Computed properties of RbKAgRhH6 (P3m1)

RbKAgRhH6 was built from K2NaRhH6 (P-3m1) by replacing 50% of the K by Rb in an ordered pattern, then replacing Na by Ag.

Structure relaxed by r2SCAN in our DFT code. Also run on that structure: the hybrid HSE06 (our DFT code). Relaxed separately: PBEsol (our DFT code) and r2SCAN+D3(BJ)-ATM+SOC (our DFT code).

Computing times, on virtual CPUs of a shared AMD EPYC server
Method | k-points | One run
r2SCAN (our DFT code) | 5×5×4 | 35 s on 1 CPU
PBEsol (our DFT code) | 5×5×4 | 18 s on 1 CPU
r2SCAN+D3(BJ)-ATM+SOC (our DFT code) | 5×5×4 | 64 s on 1 CPU
TASK (GPAW) | 5×5×4 | not given
HSE06 (our DFT code) | 3×3×3 | 39 s on 1 CPU
HISS+SOC (our DFT code) | 3×3×3 | 2.1 min on 2 CPUs
PBEsol+DMFT (w2dynamics) | 6×6×6 | not given
One run is the wall time to compute the 10-atom cell from scratch, at fixed geometry with those k-points, plus any analysis of its bands, orbitals and charges, which differs between methods. DMFT's k-points and times are for primitive cells, which can have fewer atoms, and one run covers its bands and all the iterations of its loop.

The crystal is trigonal (P3m1). Its primitive cell in POSCAR format:
RbKAgRhH6
1.0
5.8471 0 0
-2.9235 5.0637 0
0 0 5.3073
H Ag Rb K Rh
6 1 1 1 1
Direct
0.1364 0.8636 0.6861
0.865 0.135 0.3271
0.1364 0.2727 0.6861
0.865 0.73 0.3271
0.7273 0.8636 0.6861
0.27 0.135 0.3271
0 0 0.0058
0.3333 0.6667 0.2502
0.6667 0.3333 0.6969
0 0 0.5075

Property | r2SCAN | HSE06 | PBEsol | r2SCAN+D3(BJ)-ATM+SOC
Band gap (eV) | 2.58 | 3.29 | 2.12 | 2.54
Formation energy (eV/atom) | −0.297 | n/a | −0.279 | −0.303
Volume per atom (Å³) | 15.71 | n/a | 15.39 | 15.28
Harmonic-mean electron mass (m_e) | 0.700 | n/a | 0.689 | 0.706
Long-wavelength refractive index | 1.85 | n/a | 1.94 | n/a
Highest TO phonon at Γ (cm⁻¹) | 1835 | n/a | 1828 | n/a

In r2SCAN the gap is direct; the valence edge is mainly H s and Ag d. Dynamical mean-field theory (PBEsol+DMFT in w2dynamics; U = 4.5 eV and J = 0.67 eV on Rh d) describes the paramagnet at 600 K. Such results depend on U and J, and a gap is typically 0.6 eV off. The paramagnet is an insulator, whose states are 5% Rh d just below the gap and 20% just above. It has a gap of about 2.2 eV and no large unscreened d moment.

At 0 K, r2SCAN finds a vibration that is very soft or unstable.